Relaxed structures: Os

Shear strain was applied to pure Os between [0001] and [1-100]. The strain is the decrease of the right angle between them, in hundredths of a radian. Only the atoms relaxed in the strained cells.

Os (P63/mmc), +0.75% shear strain between [0001] and [1-100], relaxed in PBEsol (our DFT code):
{"group": "C2/m", "cell": {"a": 4.725, "b": 2.728, "c": 4.31, "beta": 90.43}, "sites": [["Os", "4i", 0.1667, 0.5, 0.25]]}

Os (P63/mmc), +0.75% shear strain between [0001] and [1-100], relaxed in PBE (Quantum ESPRESSO):
{"group": "C2/m", "cell": {"a": 4.767, "b": 2.752, "c": 4.345, "beta": 90.43}, "sites": [["Os", "4i", 0.1667, 0.5, 0.25]]}

Os (P63/mmc), +0.75% shear strain between [0001] and [1-100], relaxed in r2SCAN (our DFT code):
{"group": "C2/m", "cell": {"a": 4.74, "b": 2.737, "c": 4.32, "beta": 90.43}, "sites": [["Os", "4i", 0.1667, 0.5, 0.25]]}

Os (P63/mmc), +1.5% shear strain between [0001] and [1-100], relaxed in PBEsol (our DFT code):
{"group": "C2/m", "cell": {"a": 4.725, "b": 2.728, "c": 4.31, "beta": 90.86}, "sites": [["Os", "4i", 0.1668, 0.5, 0.25]]}

Os (P63/mmc), +1.5% shear strain between [0001] and [1-100], relaxed in PBE (Quantum ESPRESSO):
{"group": "C2/m", "cell": {"a": 4.767, "b": 2.752, "c": 4.345, "beta": 90.86}, "sites": [["Os", "4i", 0.1668, 0.5, 0.25]]}

Os (P63/mmc), +1.5% shear strain between [0001] and [1-100], relaxed in r2SCAN (our DFT code):
{"group": "C2/m", "cell": {"a": 4.74, "b": 2.737, "c": 4.32, "beta": 90.86}, "sites": [["Os", "4i", 0.1668, 0.5, 0.25]]}

Os (P63/mmc), +2.25% shear strain between [0001] and [1-100], relaxed in PBEsol (our DFT code):
{"group": "C2/m", "cell": {"a": 4.725, "b": 2.728, "c": 4.31, "beta": 91.29}, "sites": [["Os", "4i", 0.1669, 0.5, 0.25]]}

Os (P63/mmc), +2.25% shear strain between [0001] and [1-100], relaxed in PBE (Quantum ESPRESSO):
{"group": "C2/m", "cell": {"a": 4.768, "b": 2.752, "c": 4.345, "beta": 91.29}, "sites": [["Os", "4i", 0.1669, 0.5, 0.25]]}

Os (P63/mmc), +2.25% shear strain between [0001] and [1-100], relaxed in r2SCAN (our DFT code):
{"group": "C2/m", "cell": {"a": 4.74, "b": 2.737, "c": 4.32, "beta": 91.29}, "sites": [["Os", "4i", 0.1669, 0.5, 0.25]]}
